Rb2Al2As2O7 (Imm2)

Rb2Al2As2O7 was built from Cs2Al2As2O7 (Imm2) by replacing Cs by Rb.

We optimised the atoms and lattice with plane-wave r2SCAN in VASP, keeping the symmetry. We then ran the hybrid HSE06@PBE (GPAW) on the result. For comparison we relaxed it with PBEsol (VASP) and the machine-learned potential MACE-MPA-0.

Computing times, on virtual CPUs of a shared Intel Xeon server
Method | k-points | One run
r2SCAN (VASP) | 5×5×5 | not given
r2SCAN (GPAW) | 5×5×5 | 11 min on 4 CPUs
PBEsol (VASP) | 5×5×5 | not given
LAK (VASP) | 5×5×5 | not given
HSE06@PBE (GPAW) | 3×3×3 | 4.3 min on 4 CPUs
MACE-MPA-0 | n/a | under 1 s on 1 CPU
One run is the wall time to compute the 13-atom cell from scratch, at fixed geometry with those k-points, plus any analysis of its bands, orbitals and charges, which differs between methods.

The crystal is orthorhombic (Imm2). Its primitive cell in fractional coordinates:
a, b, c = 7.094, 7.094, 7.094 Å; α, β, γ = 134.84°, 94.8°, 102.19°
O 0.2675 0.7452 0.0111
O 0.9855 0.9855 0
O 0.101 0.2568 0.8442
O 0.2675 0.2564 0.5223
O 0.7341 0.2564 0.9889
O 0.7341 0.7452 0.4777
O 0.4125 0.2568 0.1558
Al 0.8931 0.0594 0.8337
Al 0.2257 0.0594 0.1663
As 0.0919 0.3862 0.7057
As 0.6805 0.3862 0.2943
Rb 0.6587 0.6587 0
Rb 0.3171 0.8171 0.5

Al has 4 O at 1.73 to 1.77 Å; As has 3 O at 1.76 to 1.78 Å.

Method | Band gap (eV) | Formation energy (eV/atom) | Volume per atom (Å³) | Harmonic-mean electron mass (m_e)
r2SCAN | 3.98 | −2.346 | 17.93 | 1.133
HSE06@PBE | 4.77 | n/a | n/a | n/a
PBEsol | 3.52 | −2.174 | 17.92 | 1.159
MACE-MPA-0 | n/a | −2.262 | 18.65 | n/a

In r2SCAN the gap is indirect; the valence edge is mainly O p and As p.

At 0 K, MACE-MPA-0 finds it unstable, with imaginary vibration at the zone centre (down to 39i cm⁻¹).